Relaxed structures: BiGaO3

In BiGaO3, a fraction x of the Ga atoms was replaced by Al. Every composition used one cell of 20 atoms with 4 of these sites, and the atoms and the lattice relaxed.

BiGaO3 (Pcca), relaxed in r2SCAN (VASP):
{"group": "Pcca", "cell": {"a": 5.444, "b": 5.155, "c": 9.965}, "sites": [["Bi", "4d", 0.25, 0, 0.3889], ["Ga", "4e", 0.25, 0.5, 0.1425], ["O", "4c", 0, 0.3605, 0.75], ["O", "8f", 0.0965, 0.2309, 0.0522]]}

BiGaO3 (Pcca), relaxed in PBEsol (VASP):
{"group": "Pcca", "cell": {"a": 5.422, "b": 5.151, "c": 9.889}, "sites": [["Bi", "4d", 0.25, 0, 0.3866], ["Ga", "4e", 0.25, 0.5, 0.1417], ["O", "4c", 0, 0.3553, 0.75], ["O", "8f", 0.0942, 0.2312, 0.0525]]}

Bi4AlGa3O12 (P2), relaxed in PBEsol (VASP):
{"group": "P2", "cell": {"a": 5.127, "b": 9.875, "c": 5.398, "beta": 90.25}, "sites": [["Al", "1c", 0.5, 0.643, 0], ["Bi", "1a", 0, 0.3906, 0], ["Bi", "1a", 0, 0.8844, 0], ["Bi", "1b", 0, 0.1126, 0.5], ["Bi", "1b", 0, 0.6148, 0.5], ["Ga", "1c", 0.5, 0.1405, 0], ["Ga", "1d", 0.5, 0.3581, 0.5], ["Ga", "1d", 0.5, 0.8553, 0.5], ["O", "2e", 0.2308, 0.4495, 0.3469], ["O", "2e", 0.2309, 0.9458, 0.6549], ["O", "2e", 0.2318, 0.0507, 0.1563], ["O", "2e", 0.236, 0.5572, 0.8513], ["O", "2e", 0.3553, 0.2505, 0.7506], ["O", "2e", 0.3667, 0.7466, 0.2432]]}

Bi2AlGaO6 (Pcc2), relaxed in PBEsol (VASP):
{"group": "Pcc2", "cell": {"a": 5.107, "b": 5.375, "c": 9.851}, "sites": [["Al", "2d", 0.5, 0.5, 0.142], ["Bi", "2a", 0, 0, 0.1142], ["Bi", "2b", 0, 0.5, 0.3884], ["Ga", "2c", 0.5, 0, 0.3551], ["O", "4e", 0.2304, 0.1521, 0.4476], ["O", "4e", 0.2364, 0.351, 0.0556], ["O", "4e", 0.3666, 0.2571, 0.747]]}

Bi4Al3GaO12 (P2), relaxed in PBEsol (VASP):
{"group": "P2", "cell": {"a": 5.084, "b": 9.84, "c": 5.351, "beta": 90.23}, "sites": [["Al", "1c", 0.5, 0.6458, 0], ["Al", "1d", 0.5, 0.3582, 0.5], ["Al", "1d", 0.5, 0.8548, 0.5], ["Bi", "1a", 0, 0.3897, 0], ["Bi", "1a", 0, 0.8839, 0], ["Bi", "1b", 0, 0.1108, 0.5], ["Bi", "1b", 0, 0.613, 0.5], ["Ga", "1c", 0.5, 0.1441, 0], ["O", "2e", 0.2311, 0.0508, 0.1523], ["O", "2e", 0.235, 0.557, 0.8553], ["O", "2e", 0.2359, 0.9426, 0.6474], ["O", "2e", 0.236, 0.4463, 0.3537], ["O", "2e", 0.3668, 0.2537, 0.7435], ["O", "2e", 0.3778, 0.7495, 0.2503]]}

BiAlO3 (Pcca), relaxed in r2SCAN (VASP):
{"group": "Pcca", "cell": {"a": 5.337, "b": 5.056, "c": 9.894}, "sites": [["Al", "4e", 0.25, 0.5, 0.1464], ["Bi", "4d", 0.25, 0, 0.39], ["O", "4c", 0, 0.3836, 0.75], ["O", "8f", 0.1092, 0.2359, 0.056]]}

BiAlO3 (Pcca), relaxed in PBEsol (VASP):
{"group": "Pcca", "cell": {"a": 5.325, "b": 5.068, "c": 9.81}, "sites": [["Al", "4e", 0.25, 0.5, 0.1449], ["Bi", "4d", 0.25, 0, 0.3874], ["O", "4c", 0, 0.3779, 0.75], ["O", "8f", 0.105, 0.2354, 0.0556]]}
